Relaxed structures: Ge3Si

In Ge3Si, one Si atom in 8 (site 1 of 2) was replaced by B, Ga or As. All runs used one cell of 32 atoms, in which the atoms and the lattice relaxed.

B substituting for Si (site 1 of 2) in Ge3Si (P3m1), 1 in 8, relaxed in PBEsol (GPAW):
{"group": "P3m1", "cell": {"a": 7.847, "c": 12.928}, "sites": [["B", "1a", 0, 0, 0.5927], ["Ge", "1a", 0, 0, 0.0967], ["Ge", "1a", 0, 0, 0.4293], ["Ge", "1a", 0, 0, 0.9091], ["Ge", "1b", "1/3", "2/3", 0.3435], ["Ge", "1c", "2/3", "1/3", 0.6494], ["Ge", "1c", "2/3", "1/3", 0.8398], ["Ge", "3d", 0.0016, 0.5008, 0.9058], ["Ge", "3d", 0.1514, 0.3028, 0.6453], ["Ge", "3d", 0.1649, 0.3299, 0.8369], ["Ge", "3d", 0.3255, 0.1628, 0.3461], ["Ge", "3d", 0.5001, 0.0003, 0.0958], ["Ge", "3d", 0.5009, 0.0019, 0.4103], ["Si", "1b", "1/3", "2/3", 0.1576], ["Si", "3d", 0.0047, 0.5023, 0.5946], ["Si", "3d", 0.3321, 0.166, 0.1593]]}

Ga substituting for Si (site 1 of 2) in Ge3Si (P3m1), 1 in 8, relaxed in PBEsol (GPAW):
{"group": "P3m1", "cell": {"a": 7.934, "c": 13.05}, "sites": [["Ga", "1a", 0, 0, 0.5925], ["Ge", "1a", 0, 0, 0.0956], ["Ge", "1a", 0, 0, 0.4076], ["Ge", "1a", 0, 0, 0.9068], ["Ge", "1b", "1/3", "2/3", 0.3434], ["Ge", "1c", "2/3", "1/3", 0.6522], ["Ge", "1c", "2/3", "1/3", 0.8424], ["Ge", "3d", 0.0001, 0.5, 0.0963], ["Ge", "3d", 0.0001, 0.5001, 0.9086], ["Ge", "3d", 0.1673, 0.3346, 0.6533], ["Ge", "3d", 0.1678, 0.3356, 0.8417], ["Ge", "3d", 0.3324, 0.1662, 0.3415], ["Ge", "3d", 0.5004, 0.0009, 0.4092], ["Si", "1b", "1/3", "2/3", 0.1574], ["Si", "3d", 0.0027, 0.5014, 0.5936], ["Si", "3d", 0.3342, 0.1671, 0.1564]]}

As substituting for Si (site 1 of 2) in Ge3Si (P3m1), 1 in 8, relaxed in PBEsol (GPAW):
{"group": "P3m1", "cell": {"a": 7.984, "c": 12.954}, "sites": [["As", "1a", 0, 0, 0.5939], ["Ge", "1a", 0, 0, 0.0976], ["Ge", "1a", 0, 0, 0.4017], ["Ge", "1a", 0, 0, 0.9068], ["Ge", "1b", "1/3", "2/3", 0.342], ["Ge", "1c", "2/3", "1/3", 0.6531], ["Ge", "1c", "2/3", "1/3", 0.8442], ["Ge", "3d", 0.001, 0.5005, 0.4068], ["Ge", "3d", 0.1672, 0.3344, 0.8452], ["Ge", "3d", 0.1733, 0.3466, 0.6548], ["Ge", "3d", 0.3364, 0.1682, 0.3425], ["Ge", "3d", 0.5003, 0.0005, 0.0975], ["Ge", "3d", 0.5003, 0.0006, 0.9077], ["Si", "1b", "1/3", "2/3", 0.155], ["Si", "3d", 0.3338, 0.1669, 0.1559], ["Si", "3d", 0.5011, 0.0021, 0.5914]]}
